Relaxed structures: LaRhNiSnAs

Films of LaRhNiSnAs with (100) faces were cut to different thicknesses. Each has the bulk's composition, and bare surfaces. Indices refer to the conventional cell of the ordered crystal (P4/nmm). The in-plane lattice was held at the bulk's, and all atoms relaxed.

LaRhNiSnAs (P4/nmm), relaxed in PBEsol:
{"group": "P4/nmm", "origin": 2, "cell": {"a": 4.28, "c": 10.291}, "sites": [["As", "2c", 0.25, 0.25, 0.1125], ["La", "2c", 0.25, 0.25, 0.7776], ["Ni", "2a", 0.25, 0.75, 0], ["Rh", "2c", 0.25, 0.25, 0.3476], ["Sn", "2b", 0.25, 0.75, 0.5]]}

LaRhNiSnAs (P4/nmm), relaxed in r2SCAN+rVV10:
{"group": "P4/nmm", "origin": 2, "cell": {"a": 4.303, "c": 10.319}, "sites": [["As", "2c", 0.25, 0.25, 0.1126], ["La", "2c", 0.25, 0.25, 0.7769], ["Ni", "2a", 0.25, 0.75, 0], ["Rh", "2c", 0.25, 0.25, 0.349], ["Sn", "2b", 0.25, 0.75, 0.5]]}

The (100) surface of LaRhNiSnAs (P4/nmm), 4.3 Å film, relaxed in r2SCAN:
10
Lattice="4.3223 0 0 0 10.3495 0 0 0 15.1398" pbc="T T F"
As 2.161 9.376 6.255
Sn 0 5.25 6.364
La 2.161 2.408 6.719
Rh 2.161 6.938 6.759
Ni 0 10.161 6.87
Ni 2.161 0.189 8.27
Rh 0 3.412 8.381
La 0 7.942 8.421
Sn 2.161 5.1 8.775
As 0 0.974 8.885

The (100) surface of LaRhNiSnAs (P4/nmm), 4.3 Å film, relaxed in PBEsol:
10
Lattice="4.2796 0 0 0 10.2911 0 0 0 15.1398" pbc="T T F"
As 2.14 9.324 6.245
Sn 0 5.242 6.372
La 2.14 2.352 6.736
Rh 2.14 6.916 6.785
Ni 0 10.139 6.848
Ni 2.14 0.152 8.292
Rh 0 3.375 8.354
La 0 7.939 8.403
Sn 2.14 5.049 8.768
As 0 0.967 8.895

The (100) surface of LaRhNiSnAs (P4/nmm), 4.3 Å film, relaxed in r2SCAN+rVV10:
10
Lattice="4.3034 0 0 0 10.3197 0 0 0 15.1398" pbc="T T F"
As 2.152 9.353 6.25
Sn 0 5.233 6.364
La 2.152 2.4 6.713
Rh 2.152 6.918 6.754
Ni 0 10.14 6.866
Ni 2.152 0.179 8.274
Rh 0 3.402 8.386
La 0 7.92 8.427
Sn 2.152 5.086 8.776
As 0 0.967 8.89

The (100) surface of LaRhNiSnAs (P4/nmm), 6.4 Å film, relaxed in r2SCAN:
15
Lattice="4.3223 0 0 0 10.3495 0 0 0 17.2796" pbc="T T F"
Sn 0 5.173 6.239
Rh 2.161 6.733 6.481
As 2.161 9.236 6.577
La 2.161 2.391 6.672
Ni 0 10.168 6.853
Ni 2.161 0.074 8.64
As 0 1.269 8.64
Rh 0 3.666 8.64
Sn 2.161 5.222 8.64
La 0 7.877 8.64
Ni 0 10.168 10.427
La 2.161 2.391 10.608
As 2.161 9.236 10.703
Rh 2.161 6.733 10.798
Sn 0 5.173 11.041

The (100) surface of LaRhNiSnAs (P4/nmm), 6.4 Å film, relaxed in PBEsol:
15
Lattice="4.2796 0 0 0 10.2911 0 0 0 17.2796" pbc="T T F"
Sn 0 5.143 6.251
Rh 2.14 6.706 6.493
As 2.14 9.172 6.586
La 2.14 2.375 6.703
Ni 0 10.116 6.854
Ni 2.14 0.066 8.64
As 0 1.255 8.64
Rh 0 3.64 8.64
Sn 2.14 5.2 8.64
La 0 7.841 8.64
Ni 0 10.116 10.426
La 2.14 2.375 10.577
As 2.14 9.172 10.694
Rh 2.14 6.706 10.787
Sn 0 5.143 11.029

The (100) surface of LaRhNiSnAs (P4/nmm), 6.4 Å film, relaxed in r2SCAN+rVV10:
15
Lattice="4.3034 0 0 0 10.3197 0 0 0 17.2796" pbc="T T F"
Sn 0 5.153 6.243
Rh 2.152 6.716 6.488
As 2.152 9.212 6.572
La 2.152 2.379 6.665
Ni 0 10.144 6.855
Ni 2.152 0.071 8.64
As 0 1.267 8.64
Rh 0 3.657 8.64
Sn 2.152 5.207 8.64
La 0 7.852 8.64
Ni 0 10.144 10.425
La 2.152 2.379 10.614
As 2.152 9.212 10.708
Rh 2.152 6.716 10.792
Sn 0 5.153 11.037

The (100) surface of LaRhNiSnAs (P4/nmm), 8.6 Å film, relaxed in r2SCAN:
20
Lattice="4.3223 0 0 0 10.3495 0 0 0 19.4194" pbc="T T F"
Sn 0 5.31 6.136
Rh 2.161 6.892 6.414
As 2.161 9.385 6.493
La 2.161 2.358 6.758
Ni 0 10.28 6.976
Rh 0 3.729 8.438
La 0 7.929 8.508
Ni 2.161 0.086 8.612
Sn 2.161 5.305 8.558
As 0 1.293 8.841
As 2.161 9.056 10.578
Ni 0 10.264 10.807
La 2.161 2.421 10.912
Sn 0 5.045 10.861
Rh 2.161 6.621 10.981
Ni 2.161 0.07 12.444
La 0 7.992 12.662
As 0 0.965 12.927
Rh 0 3.458 13.006
Sn 2.161 5.04 13.284

The (100) surface of LaRhNiSnAs (P4/nmm), 8.6 Å film, relaxed in PBEsol:
20
Lattice="4.2796 0 0 0 10.2911 0 0 0 19.4194" pbc="T T F"
Sn 0 5.291 6.162
Rh 2.14 6.879 6.444
As 2.14 9.338 6.519
La 2.14 2.339 6.796
Ni 0 10.248 6.983
Rh 0 3.701 8.442
La 0 7.893 8.52
Ni 2.14 0.089 8.637
Sn 2.14 5.283 8.569
As 0 1.292 8.861
As 2.14 8.999 10.559
Ni 0 10.202 10.782
La 2.14 2.398 10.899
Sn 0 5.008 10.85
Rh 2.14 6.59 10.978
Ni 2.14 0.044 12.437
La 0 7.952 12.623
As 0 0.953 12.901
Rh 0 3.412 12.976
Sn 2.14 5 13.257

The (100) surface of LaRhNiSnAs (P4/nmm), 8.6 Å film, relaxed in r2SCAN+rVV10:
20
Lattice="4.3034 0 0 0 10.3197 0 0 0 19.4194" pbc="T T F"
Sn 0 5.285 6.144
Rh 2.152 6.87 6.422
As 2.152 9.355 6.501
La 2.152 2.351 6.756
Ni 0 10.251 6.981
Rh 0 3.717 8.448
La 0 7.9 8.518
Ni 2.152 0.085 8.618
Sn 2.152 5.288 8.562
As 0 1.29 8.845
As 2.152 9.03 10.575
Ni 0 10.235 10.801
La 2.152 2.419 10.901
Sn 0 5.032 10.858
Rh 2.152 6.603 10.972
Ni 2.152 0.068 12.438
La 0 7.968 12.663
As 0 0.965 12.918
Rh 0 3.45 12.998
Sn 2.152 5.035 13.276
